Relaxed structures: IrO2

In IrO2, one Ir atom in 8 was replaced by Al, Fe or Sb. All runs used one cell of 24 atoms, in which the atoms and the lattice relaxed.

Al substituting for Ir in IrO2 (P42/mnm), 1 in 8, relaxed in PBE (VASP):
{"group": "Immm", "cell": {"a": 6.394, "b": 6.41, "c": 12.591}, "sites": [["Al", "2d", 0, 0.5, 0], ["Ir", "2b", 0, 0.5, 0.5], ["Ir", "4i", 0, 0, 0.1234], ["Ir", "4i", 0, 0, 0.375], ["Ir", "4j", 0, 0.5, 0.246], ["O", "4g", 0, 0.1977, 0], ["O", "4h", 0, 0.1923, 0.5], ["O", "8l", 0, 0.1924, 0.2492], ["O", "8m", 0.1895, 0.5, 0.1194], ["O", "8m", 0.1925, 0.5, 0.3742]]}

Fe substituting for Ir in IrO2 (P42/mnm), 1 in 8, spin-polarized, relaxed in PBE (VASP):
{"group": "Immm", "cell": {"a": 6.382, "b": 6.398, "c": 12.613}, "sites": [["Fe", "2d", 0, 0.5, 0], ["Ir", "2b", 0, 0.5, 0.5], ["Ir", "4i", 0, 0, 0.1239], ["Ir", "4i", 0, 0, 0.3756], ["Ir", "4j", 0, 0.5, 0.2463], ["O", "4g", 0, 0.1978, 0], ["O", "4h", 0, 0.1926, 0.5], ["O", "8l", 0, 0.1923, 0.2493], ["O", "8m", 0.1888, 0.5, 0.1203], ["O", "8m", 0.1917, 0.5, 0.3741]]}

Sb substituting for Ir in IrO2 (P42/mnm), 1 in 8, relaxed in PBE (VASP):
{"group": "Immm", "cell": {"a": 6.45, "b": 6.487, "c": 12.786}, "sites": [["Ir", "2b", 0, 0.5, 0.5], ["Ir", "4i", 0, 0, 0.1248], ["Ir", "4i", 0, 0, 0.3727], ["Ir", "4j", 0, 0.5, 0.2515], ["O", "4e", 0.1914, 0, 0], ["O", "4f", 0.1891, 0, 0.5], ["O", "8l", 0, 0.3075, 0.3757], ["O", "8l", 0, 0.3085, 0.126], ["O", "8m", 0.1924, 0, 0.2486], ["Sb", "2d", 0, 0.5, 0]]}
